Crystal record: Sn6Ge3Si (R3m)

The starting structure is that of Sn (Fd-3m), with 1/10 of the Sn replaced by Si and 3/10 of the Sn replaced by Ge in one ordered arrangement.

Method
The geometry is from PBE (VASP, 500 eV cutoff) under symmetry constraints. Values from the machine-learned potential MACE-MPA-0 follow a separate relaxation.

Computing times, on virtual CPUs of a shared server
Method | k-points | One run
PBE (VASP) | 8×8×8 | 3 min on 8 CPUs
rSCAN (VASP) | 8×8×8 | 12 min on 2 CPUs
MACE-MPA-0 | n/a | under 1 s on 1 CPU
One run is the wall time to compute the 10-atom cell from scratch, at fixed geometry with those k-points, plus any analysis of its bands, orbitals and charges, which differs between methods.

The density of states is a broadened average over interpolated bands, and can be 20% or more from the value at the Fermi level itself. The k-mesh alone can make changes of about 3% in the density of states, so its trend here is hardly resolved.

Properties
Formation energy (eV/atom): PBE gives 0.098, MACE-MPA-0 gives 0.089
Volume per atom (Å³): PBE gives 31.07, MACE-MPA-0 gives 30.08
Bulk modulus (GPa): MACE-MPA-0 gives 48
Density of states at E_F (states/eV per atom): PBE gives 0.15

It has no band gap in PBE, and the states at the Fermi level are mainly Sn p and Ge p.

Stability
At 0 K, MACE-MPA-0 finds no imaginary vibration in a supercell of 40 atoms. In PBE it is unstable against its elements.

Structure
Trigonal, R3m (No. 160, hexagonal axes), with a = 4.433 Å, c = 54.757 Å
Si 3a (0, 0, 0.6997)
Ge 3a (0, 0, 0.3021), 3a (0, 0, 0.4972), 3a (0, 0, 0.1508)
Sn 3a (0, 0, 0.9529), 3a (0, 0, 0.9004), 3a (0, 0, 0.5463), 3a (0, 0, 0.1017), 3a (0, 0, 0.7475), 3a (0, 0, 0.3514)